Orthorhombic Nb7Cr from first principles

Nb7Cr was modelled from Ta7Mo (Cmmm) by replacing Mo by Cr, then replacing Ta by Nb.

The geometry is from r2SCAN (our DFT code, 500 eV cutoff) under symmetry constraints. Values from the hybrid HSE06 (our DFT code) and PBEsol (our DFT code) follow a separate relaxation.

Computing times, on virtual CPUs of a shared AMD EPYC server
Method | k-points | One run
r2SCAN (our DFT code) | 7×7×13 | 98 s on 1 CPU
r2SCAN (VASP) | 7×7×13 | not given
PBEsol (our DFT code) | 7×7×13 | 62 s on 1 CPU
r2SCAN (our DFT code, second run) | 7×7×13 | 59 s on 1 CPU
MS1 (VASP) | 7×7×13 | not given
HSE06 (our DFT code) | 6×6×11 | 55 s on 8 CPUs
One run is the wall time to compute the 8-atom cell from scratch, at fixed geometry with those k-points, plus any analysis of its bands, orbitals and charges, which differs between methods.

The properties listed below are for a state with no moment on Cr. HSE06 tends to make a metal's bands too wide and its moments too large, so a GGA is often nearer to measurement. The density of states is a broadened average over interpolated bands, and can be 20% or more from the value at the Fermi level itself.

The crystal is orthorhombic (Cmmm). Its primitive cell in JSON:
{"lattice_angstrom": [[0.0, 3.2574, -6.5049], [0.0, 3.2574, 6.5049], [3.2469, 0.0, 0.0]], "species": ["Cr", "Nb", "Nb", "Nb", "Nb", "Nb", "Nb", "Nb"], "fractional": [[0.5, 0.5, 0.0], [0.0, 0.0, 0.0], [0.7502, 0.2498, 0.0], [0.2498, 0.7502, 0.0], [0.8601, 0.6193, 0.5], [0.1399, 0.3807, 0.5], [0.6193, 0.8601, 0.5], [0.3807, 0.1399, 0.5]]}

Property | r2SCAN | HSE06 | PBEsol
Formation energy (eV/atom) | 0.080 | 0.177 | 0.044
Volume per atom (Å³) | 17.20 | 17.03 | 16.73
Bulk modulus (GPa) | n/a | n/a | 188
Density of states at E_F (states/eV per atom) | 1.31 | 1.09 | 1.31
Shear modulus (GPa) | n/a | n/a | 21
Debye temperature from elasticity (K) | n/a | n/a | 207

It has no band gap in r2SCAN, and the states at the Fermi level are mainly Nb d. It has none in HSE06 either.

At 0 K, r2SCAN finds no imaginary vibration at the zone centre, though the machine-learned potential SevenNet-0 finds almost no stiffness against one strain. In r2SCAN it is unstable against its elements.